Monoclinic Cs4AuI2Cl from first principles

Cs4AuI2Cl was modelled from Cs4AuBr2Cl (P2/m) by replacing Br by I.

The geometry is from r2SCAN (our DFT code, 500 eV cutoff) under symmetry constraints. Single-point runs followed with the hybrid HSE06 (Quantum ESPRESSO). Values from PBEsol (our DFT code) and mBEEF (VASP) follow a separate relaxation.

Computing times, on virtual CPUs of a shared AMD EPYC server
Method | k-points | One run
r2SCAN (our DFT code) | 3×5×3 | 67 s on 1 CPU
PBEsol (our DFT code) | 3×5×3 | 39 s on 1 CPU
rSCAN (Quantum ESPRESSO) | 3×5×3 | not given
mBEEF (VASP) | 3×5×3 | not given
HSE06 (Quantum ESPRESSO) | 2×3×2 | not given
DD-r2SCANH (VASP) | 2×3×2 | not given
One run is the wall time to compute the 8-atom cell from scratch, at fixed geometry with those k-points, plus any analysis of its bands, orbitals and charges, which differs between methods. One run of DD-r2SCANH (VASP) leaves out the run for its permittivity.

The HSE06 k-mesh misses a band edge, which was reached by a step of 0.10 eV along the r2SCAN bands. Spin-orbit coupling is left out of the properties listed below, though the crystal holds I. The formation energy's elemental references include the I2 molecule. mBEEF is a meta-GGA that was fitted to molecules, solids and adsorption together. mBEEF typically makes a semiconductor's gap 0.5 eV too narrow.

The crystal is monoclinic (P2/m). Its primitive cell in extended XYZ format, in Å:
8
Lattice="9.141 0 0.0032 0 5.2637 0 -3.032 0 8.6159" pbc="T T T"
Cl -1.516 2.632 4.308
I 4.571 2.632 0.002
I 3.055 0 4.31
Cs -0.178 0 6.346
Cs 6.287 0 2.273
Cs 1.332 2.632 2.141
Cs 4.777 2.632 6.478
Au 0 0 0

Property | Method and value
Band gap (eV) | r2SCAN gives 3.73, HSE06 gives 4.04, PBEsol gives 3.32, mBEEF gives 3.81
Formation energy (eV/atom) | r2SCAN gives −1.578, PBEsol gives −1.379, mBEEF gives −1.603
Volume per atom (Å³) | r2SCAN gives 51.83, PBEsol gives 48.93, mBEEF gives 54.10
Bulk modulus (GPa) | PBEsol gives 11
Mean electronic permittivity | r2SCAN gives 2.78, PBEsol gives 3.05
Shear modulus (GPa) | PBEsol gives 5
Debye temperature from elasticity (K) | PBEsol gives 98

In r2SCAN the gap is nearly direct; the valence edge is mainly Au s; the conduction edge is mainly Cs s and Cs d. The hybrid DD-r2SCANH in the program VASP disagrees on the band gap, giving 5.33 eV.

At 0 K, r2SCAN finds a vibration that is very soft or unstable.